Relaxed structures: ZrS

In ZrS, a fraction x of the S atoms was replaced by Se. Every composition used one cell of 6 atoms with 3 of these sites, and the atoms and the lattice relaxed.

ZrS (P-6m2), relaxed in r2SCAN+D3(BJ)-ATM (our DFT code):
{"group": "P-6m2", "cell": {"a": 3.441, "c": 3.454}, "sites": [["S", "1d", "1/3", "2/3", 0.5], ["Zr", "1a", 0, 0, 0]]}

ZrS (P-6m2), relaxed in OFR2 (VASP):
{"group": "P-6m2", "cell": {"a": 3.431, "c": 3.449}, "sites": [["S", "1d", "1/3", "2/3", 0.5], ["Zr", "1a", 0, 0, 0]]}

ZrS (P-6m2), relaxed in WC (SIESTA):
{"group": "P-6m2", "cell": {"a": 3.422, "c": 3.442}, "sites": [["S", "1d", "1/3", "2/3", 0.5], ["Zr", "1a", 0, 0, 0]]}

Zr3SeS2 (R32), relaxed in PBEsol (our DFT code):
{"group": "R32", "cell": {"a": 5.982, "c": 10.455}, "sites": [["S", "6c", 0, 0, 0.3313], ["Se", "3a", 0, 0, 0], ["Zr", "9e", 0, 0.6738, 0.5]]}

Zr3SeS2 (R32), relaxed in LDA (VASP):
{"group": "R32", "cell": {"a": 5.953, "c": 10.405}, "sites": [["S", "6c", 0, 0, 0.3312], ["Se", "3a", 0, 0, 0], ["Zr", "9e", 0, 0.6739, 0.5]]}

Zr3SeS2 (R32), relaxed in r2SCAN+D3(BJ)-ATM (our DFT code):
{"group": "R32", "cell": {"a": 6.034, "c": 10.532}, "sites": [["S", "6c", 0, 0, 0.3317], ["Se", "3a", 0, 0, 0], ["Zr", "9e", 0, 0.6734, 0.5]]}

Zr3SeS2 (R32), relaxed in OFR2 (VASP):
{"group": "R32", "cell": {"a": 6.016, "c": 10.515}, "sites": [["S", "6c", 0, 0, 0.3316], ["Se", "3a", 0, 0, 0], ["Zr", "9e", 0, 0.6735, 0.5]]}

Zr3SeS2 (R32), relaxed in HSE06 (our DFT code):
{"group": "R32", "cell": {"a": 6.02, "c": 10.495}, "sites": [["S", "6c", 0, 0, 0.3317], ["Se", "3a", 0, 0, 0], ["Zr", "9e", 0, 0.6734, 0.5]]}

Zr3SeS2 (R32), relaxed in WC (SIESTA):
{"group": "R32", "cell": {"a": 6.003, "c": 10.529}, "sites": [["S", "6c", 0, 0, 0.3312], ["Se", "3a", 0, 0, 0], ["Zr", "9e", 0, 0.6746, 0.5]]}

Zr3Se2S (R32), relaxed in PBEsol (our DFT code):
{"group": "R32", "cell": {"a": 6.049, "c": 10.629}, "sites": [["S", "3a", 0, 0, 0], ["Se", "6c", 0, 0, 0.336], ["Zr", "9e", 0, 0.6592, 0.5]]}

Zr3Se2S (R32), relaxed in LDA (VASP):
{"group": "R32", "cell": {"a": 6.019, "c": 10.576}, "sites": [["S", "3b", 0, 0, 0.5], ["Se", "6c", 0, 0, 0.164], ["Zr", "9d", 0, 0.6592, 0]]}

Zr3Se2S (R32), relaxed in OFR2 (VASP):
{"group": "R32", "cell": {"a": 6.084, "c": 10.679}, "sites": [["S", "3b", 0, 0, 0.5], ["Se", "6c", 0, 0, 0.1643], ["Zr", "9d", 0, 0.6596, 0]]}

Zr3Se2S (R32), relaxed in HSE06 (our DFT code):
{"group": "R32", "cell": {"a": 6.09, "c": 10.661}, "sites": [["S", "3b", 0, 0, 0.5], ["Se", "6c", 0, 0, 0.1644], ["Zr", "9d", 0, 0.6598, 0]]}

Zr3Se2S (R32), relaxed in WC (SIESTA):
{"group": "R32", "cell": {"a": 6.075, "c": 10.73}, "sites": [["S", "3b", 0, 0, 0.5], ["Se", "6c", 0, 0, 0.1639], ["Zr", "9d", 0, 0.6585, 0]]}

ZrSe (P-6m2), relaxed in r2SCAN+D3(BJ)-ATM (our DFT code):
{"group": "P-6m2", "cell": {"a": 3.562, "c": 3.619}, "sites": [["Se", "1d", "1/3", "2/3", 0.5], ["Zr", "1a", 0, 0, 0]]}

ZrSe (P-6m2), relaxed in OFR2 (VASP):
{"group": "P-6m2", "cell": {"a": 3.55, "c": 3.613}, "sites": [["Se", "1d", "1/3", "2/3", 0.5], ["Zr", "1a", 0, 0, 0]]}

ZrSe (P-6m2), relaxed in WC (SIESTA):
{"group": "P-6m2", "cell": {"a": 3.548, "c": 3.641}, "sites": [["Se", "1d", "1/3", "2/3", 0.5], ["Zr", "1a", 0, 0, 0]]}
